Relaxed structures: Ga2AlPAs2

Biaxial strain was applied to Ga2AlPAs2 in the (001) plane. Positive strain is tensile. Indices refer to the conventional cell of the ordered crystal (Imm2). The atoms and the rest of the lattice relaxed, so that the only stress is the imposed one.

Ga2AlPAs2 (Imm2), relaxed in PBE (VASP):
{"group": "Imm2", "cell": {"a": 4.005, "b": 12.014, "c": 5.658}, "sites": [["Al", "2a", 0, 0, 0.0125], ["As", "4d", 0, 0.1655, 0.7511], ["Ga", "4d", 0, 0.3379, 0.9939], ["P", "2b", 0, 0.5, 0.7476]]}

Ga2AlPAs2 (Imm2), relaxed in RPBE (GPAW):
{"group": "Imm2", "cell": {"a": 4.049, "b": 12.157, "c": 5.724}, "sites": [["Al", "2a", 0, 0, 0.9878], ["As", "4d", 0, 0.165, 0.2482], ["Ga", "4d", 0, 0.3377, 0.0058], ["P", "2b", 0, 0.5, 0.2543]]}

Ga2AlPAs2 (Imm2), -1% biaxial strain in the (001) plane, relaxed in PBE (VASP):
{"group": "Imm2", "cell": {"a": 3.965, "b": 11.893, "c": 5.708}, "sites": [["Al", "2a", 0, 0, 0.9874], ["As", "4d", 0, 0.1653, 0.2491], ["Ga", "4d", 0, 0.3378, 0.0062], ["P", "2b", 0, 0.5, 0.252]]}

Ga2AlPAs2 (Imm2), -1% biaxial strain in the (001) plane, relaxed in RPBE (GPAW):
{"group": "Imm2", "cell": {"a": 4.008, "b": 12.036, "c": 5.773}, "sites": [["Al", "2a", 0, 0, 0.0122], ["As", "4d", 0, 0.1648, 0.7517], ["Ga", "4d", 0, 0.3376, 0.9942], ["P", "2b", 0, 0.5, 0.746]]}

Ga2AlPAs2 (Imm2), -0.5% biaxial strain in the (001) plane, relaxed in PBE (VASP):
{"group": "Imm2", "cell": {"a": 3.985, "b": 11.954, "c": 5.683}, "sites": [["Al", "2a", 0, 0, 0.9874], ["As", "4d", 0, 0.1654, 0.249], ["Ga", "4d", 0, 0.3379, 0.0062], ["P", "2b", 0, 0.5, 0.2522]]}

Ga2AlPAs2 (Imm2), -0.5% biaxial strain in the (001) plane, relaxed in RPBE (GPAW):
{"group": "Imm2", "cell": {"a": 4.029, "b": 12.096, "c": 5.748}, "sites": [["Al", "2a", 0, 0, 0.9878], ["As", "4d", 0, 0.1649, 0.2482], ["Ga", "4d", 0, 0.3376, 0.0058], ["P", "2b", 0, 0.5, 0.2542]]}

Ga2AlPAs2 (Imm2), +0.5% biaxial strain in the (001) plane, relaxed in PBE (VASP):
{"group": "Imm2", "cell": {"a": 4.025, "b": 12.074, "c": 5.633}, "sites": [["Al", "2a", 0, 0, 0.0125], ["As", "4d", 0, 0.1655, 0.7511], ["Ga", "4d", 0, 0.338, 0.9939], ["P", "2b", 0, 0.5, 0.7474]]}

Ga2AlPAs2 (Imm2), +0.5% biaxial strain in the (001) plane, relaxed in RPBE (GPAW):
{"group": "Imm2", "cell": {"a": 4.069, "b": 12.218, "c": 5.699}, "sites": [["Al", "2a", 0, 0, 0.9879], ["As", "4d", 0, 0.165, 0.2481], ["Ga", "4d", 0, 0.3377, 0.0057], ["P", "2b", 0, 0.5, 0.2545]]}

Ga2AlPAs2 (Imm2), +1% biaxial strain in the (001) plane, relaxed in PBE (VASP):
{"group": "Imm2", "cell": {"a": 4.045, "b": 12.134, "c": 5.607}, "sites": [["Al", "2a", 0, 0, 0.0125], ["As", "4d", 0, 0.1656, 0.7512], ["Ga", "4d", 0, 0.338, 0.9939], ["P", "2b", 0, 0.5, 0.7472]]}

Ga2AlPAs2 (Imm2), +1% biaxial strain in the (001) plane, relaxed in RPBE (GPAW):
{"group": "Imm2", "cell": {"a": 4.089, "b": 12.279, "c": 5.674}, "sites": [["Al", "2a", 0, 0, 0.9879], ["As", "4d", 0, 0.1651, 0.248], ["Ga", "4d", 0, 0.3378, 0.0057], ["P", "2b", 0, 0.5, 0.2547]]}

Ga2AlPAs2 (Imm2), +1% biaxial strain in the (001) plane, other dimensions held, relaxed in PBE (VASP):
{"group": "Imm2", "cell": {"a": 4.045, "b": 12.134, "c": 5.658}, "sites": [["Al", "2a", 0, 0, 0.0125], ["As", "4d", 0, 0.1655, 0.7511], ["Ga", "4d", 0, 0.338, 0.994], ["P", "2b", 0, 0.5, 0.7474]]}

Ga2AlPAs2 (Imm2), +1% biaxial strain in the (001) plane, other dimensions held, relaxed in RPBE (GPAW):
{"group": "Imm2", "cell": {"a": 4.089, "b": 12.279, "c": 5.724}, "sites": [["Al", "2a", 0, 0, 0.9879], ["As", "4d", 0, 0.165, 0.2481], ["Ga", "4d", 0, 0.3377, 0.0057], ["P", "2b", 0, 0.5, 0.2545]]}
